Relaxed structures: AuAg4

In AuAg4, every Au atom was replaced by Li, Ni, Cu or Hg. Each began in the structure of AuAg4, and the atoms and the lattice relaxed within its symmetry.

AuAg4 (Immm), relaxed in r2SCAN (our DFT code):
{"group": "Immm", "cell": {"a": 2.909, "b": 4.105, "c": 14.502}, "sites": [["Ag", "4i", 0, 0, 0.2004], ["Ag", "4i", 0, 0, 0.3995], ["Au", "2a", 0, 0, 0]]}

AuAg4 (Immm), relaxed in PBEsol (our DFT code):
{"group": "Immm", "cell": {"a": 2.871, "b": 4.058, "c": 14.333}, "sites": [["Ag", "4i", 0, 0, 0.2003], ["Ag", "4i", 0, 0, 0.3995], ["Au", "2a", 0, 0, 0]]}

AuAg4 (Immm), relaxed in optPBE-vdW (VASP):
{"group": "Immm", "cell": {"a": 2.953, "b": 4.156, "c": 14.697}, "sites": [["Ag", "4i", 0, 0, 0.2004], ["Ag", "4i", 0, 0, 0.3995], ["Au", "2a", 0, 0, 0]]}

AuAg4 (Immm), relaxed in r2SCAN+rVV10 (our DFT code):
{"group": "Immm", "cell": {"a": 2.887, "b": 4.079, "c": 14.408}, "sites": [["Ag", "4i", 0, 0, 0.2004], ["Ag", "4i", 0, 0, 0.3994], ["Au", "2a", 0, 0, 0]]}

AuAg4 (Immm), relaxed in HSE06 (our DFT code):
{"group": "Immm", "cell": {"a": 2.894, "b": 4.182, "c": 14.58}, "sites": [["Ag", "4i", 0, 0, 0.2001], ["Ag", "4i", 0, 0, 0.4], ["Au", "2a", 0, 0, 0]]}

AuAg4 (Immm), relaxed in HSE12 (our DFT code):
{"group": "Immm", "cell": {"a": 2.893, "b": 4.186, "c": 14.579}, "sites": [["Ag", "4i", 0, 0, 0.2001], ["Ag", "4i", 0, 0, 0.4], ["Au", "2a", 0, 0, 0]]}

LiAg4 (Immm), relaxed in PBEsol (our DFT code):
{"group": "Immm", "cell": {"a": 2.852, "b": 4.018, "c": 14.158}, "sites": [["Ag", "4i", 0, 0, 0.1985], ["Ag", "4i", 0, 0, 0.4022], ["Li", "2a", 0, 0, 0]]}

LiAg4 (Immm), relaxed in optPBE-vdW (VASP):
{"group": "Immm", "cell": {"a": 2.941, "b": 4.084, "c": 14.555}, "sites": [["Ag", "4i", 0, 0, 0.1981], ["Ag", "4i", 0, 0, 0.4031], ["Li", "2a", 0, 0, 0]]}

LiAg4 (Immm), relaxed in r2SCAN+rVV10 (our DFT code):
{"group": "Immm", "cell": {"a": 2.869, "b": 4.033, "c": 14.234}, "sites": [["Ag", "4i", 0, 0, 0.1983], ["Ag", "4i", 0, 0, 0.4025], ["Li", "2a", 0, 0, 0]]}

LiAg4 (Immm), relaxed in HSE06 (our DFT code):
{"group": "Immm", "cell": {"a": 2.879, "b": 4.165, "c": 14.41}, "sites": [["Ag", "4i", 0, 0, 0.1982], ["Ag", "4i", 0, 0, 0.4021], ["Li", "2a", 0, 0, 0]]}

LiAg4 (Immm), relaxed in HSE12 (our DFT code):
{"group": "Immm", "cell": {"a": 2.88, "b": 4.17, "c": 14.413}, "sites": [["Ag", "4i", 0, 0, 0.1983], ["Ag", "4i", 0, 0, 0.402], ["Li", "2a", 0, 0, 0]]}

NiAg4 (Immm), relaxed in PBEsol (our DFT code):
{"group": "Immm", "cell": {"a": 2.83, "b": 3.82, "c": 14.222}, "sites": [["Ag", "4i", 0, 0, 0.1964], ["Ag", "4i", 0, 0, 0.4064], ["Ni", "2a", 0, 0, 0]]}

NiAg4 (Immm), relaxed in optPBE-vdW (VASP):
{"group": "Immm", "cell": {"a": 2.901, "b": 3.908, "c": 14.612}, "sites": [["Ag", "4i", 0, 0, 0.1961], ["Ag", "4i", 0, 0, 0.4067], ["Ni", "2a", 0, 0, 0]]}

NiAg4 (Immm), relaxed in r2SCAN+rVV10 (our DFT code):
{"group": "Immm", "cell": {"a": 2.844, "b": 3.826, "c": 14.31}, "sites": [["Ag", "4i", 0, 0, 0.1961], ["Ag", "4i", 0, 0, 0.4067], ["Ni", "2a", 0, 0, 0]]}

NiAg4 (Immm), relaxed in HSE06 (our DFT code):
{"group": "Immm", "cell": {"a": 2.889, "b": 3.863, "c": 14.514}, "sites": [["Ag", "4i", 0, 0, 0.1958], ["Ag", "4i", 0, 0, 0.407], ["Ni", "2a", 0, 0, 0]]}

NiAg4 (Immm), relaxed in HSE12 (our DFT code):
{"group": "Immm", "cell": {"a": 2.896, "b": 3.849, "c": 14.532}, "sites": [["Ag", "4i", 0, 0, 0.1958], ["Ag", "4i", 0, 0, 0.4071], ["Ni", "2a", 0, 0, 0]]}

CuAg4 (Immm), relaxed in r2SCAN (our DFT code):
{"group": "Immm", "cell": {"a": 2.877, "b": 3.893, "c": 14.449}, "sites": [["Ag", "4i", 0, 0, 0.197], ["Ag", "4i", 0, 0, 0.4058], ["Cu", "2a", 0, 0, 0]]}

CuAg4 (Immm), relaxed in PBEsol (our DFT code):
{"group": "Immm", "cell": {"a": 2.842, "b": 3.873, "c": 14.233}, "sites": [["Ag", "4i", 0, 0, 0.1973], ["Ag", "4i", 0, 0, 0.4053], ["Cu", "2a", 0, 0, 0]]}

CuAg4 (Immm), relaxed in optPBE-vdW (VASP):
{"group": "Immm", "cell": {"a": 2.921, "b": 3.958, "c": 14.642}, "sites": [["Ag", "4i", 0, 0, 0.1973], ["Ag", "4i", 0, 0, 0.4055], ["Cu", "2a", 0, 0, 0]]}

CuAg4 (Immm), relaxed in r2SCAN+rVV10 (our DFT code):
{"group": "Immm", "cell": {"a": 2.858, "b": 3.873, "c": 14.341}, "sites": [["Ag", "4i", 0, 0, 0.1971], ["Ag", "4i", 0, 0, 0.4056], ["Cu", "2a", 0, 0, 0]]}

CuAg4 (Immm), relaxed in HSE06 (our DFT code):
{"group": "Immm", "cell": {"a": 2.873, "b": 3.983, "c": 14.565}, "sites": [["Ag", "4i", 0, 0, 0.1974], ["Ag", "4i", 0, 0, 0.4052], ["Cu", "2a", 0, 0, 0]]}

CuAg4 (Immm), relaxed in HSE12 (our DFT code):
{"group": "Immm", "cell": {"a": 2.875, "b": 3.983, "c": 14.572}, "sites": [["Ag", "4i", 0, 0, 0.1975], ["Ag", "4i", 0, 0, 0.4051], ["Cu", "2a", 0, 0, 0]]}

HgAg4 (Immm), relaxed in PBEsol (our DFT code):
{"group": "Immm", "cell": {"a": 2.897, "b": 4.126, "c": 14.582}, "sites": [["Ag", "4i", 0, 0, 0.2019], ["Ag", "4i", 0, 0, 0.3961], ["Hg", "2a", 0, 0, 0]]}

HgAg4 (Immm), relaxed in optPBE-vdW (VASP):
{"group": "Immm", "cell": {"a": 3.058, "b": 4.116, "c": 15.145}, "sites": [["Ag", "4i", 0, 0, 0.2022], ["Ag", "4i", 0, 0, 0.3943], ["Hg", "2a", 0, 0, 0]]}

HgAg4 (Immm), relaxed in r2SCAN+rVV10 (our DFT code):
{"group": "Immm", "cell": {"a": 2.923, "b": 4.137, "c": 14.673}, "sites": [["Ag", "4i", 0, 0, 0.202], ["Ag", "4i", 0, 0, 0.3957], ["Hg", "2a", 0, 0, 0]]}

HgAg4 (Immm), relaxed in HSE06 (our DFT code):
{"group": "Immm", "cell": {"a": 3.016, "b": 4.11, "c": 14.911}, "sites": [["Ag", "4i", 0, 0, 0.2018], ["Ag", "4i", 0, 0, 0.3967], ["Hg", "2a", 0, 0, 0]]}

HgAg4 (Immm), relaxed in HSE12 (our DFT code):
{"group": "Immm", "cell": {"a": 3.016, "b": 4.108, "c": 14.91}, "sites": [["Ag", "4i", 0, 0, 0.2017], ["Ag", "4i", 0, 0, 0.3968], ["Hg", "2a", 0, 0, 0]]}

NiAg4 (Immm), held on the lattice of AuAg4, relaxed in r2SCAN (our DFT code):
{"group": "Immm", "cell": {"a": 2.909, "b": 4.105, "c": 14.502}, "sites": [["Ag", "4i", 0, 0, 0.1946], ["Ag", "4i", 0, 0, 0.4062], ["Ni", "2a", 0, 0, 0]]}

NiAg4 (Immm), held on the lattice of AuAg4, relaxed in PBEsol (our DFT code):
{"group": "Immm", "cell": {"a": 2.871, "b": 4.059, "c": 14.33}, "sites": [["Ag", "4i", 0, 0, 0.1955], ["Ag", "4i", 0, 0, 0.4057], ["Ni", "2a", 0, 0, 0]]}

NiAg4 (Immm), held on the lattice of AuAg4, relaxed in optPBE-vdW (VASP):
{"group": "Immm", "cell": {"a": 2.953, "b": 4.156, "c": 14.699}, "sites": [["Ag", "4i", 0, 0, 0.1949], ["Ag", "4i", 0, 0, 0.406], ["Ni", "2a", 0, 0, 0]]}

NiAg4 (Immm), held on the lattice of AuAg4, relaxed in r2SCAN+rVV10 (our DFT code):
{"group": "Immm", "cell": {"a": 2.888, "b": 4.079, "c": 14.408}, "sites": [["Ag", "4i", 0, 0, 0.195], ["Ag", "4i", 0, 0, 0.406], ["Ni", "2a", 0, 0, 0]]}

NiAg4 (Immm), held on the lattice of AuAg4, relaxed in HSE06 (our DFT code):
{"group": "Immm", "cell": {"a": 2.894, "b": 4.182, "c": 14.581}, "sites": [["Ag", "4i", 0, 0, 0.1945], ["Ag", "4i", 0, 0, 0.406], ["Ni", "2a", 0, 0, 0]]}

NiAg4 (Immm), held on the lattice of AuAg4, relaxed in HSE12 (our DFT code):
{"group": "Immm", "cell": {"a": 2.893, "b": 4.185, "c": 14.583}, "sites": [["Ag", "4i", 0, 0, 0.1945], ["Ag", "4i", 0, 0, 0.4061], ["Ni", "2a", 0, 0, 0]]}
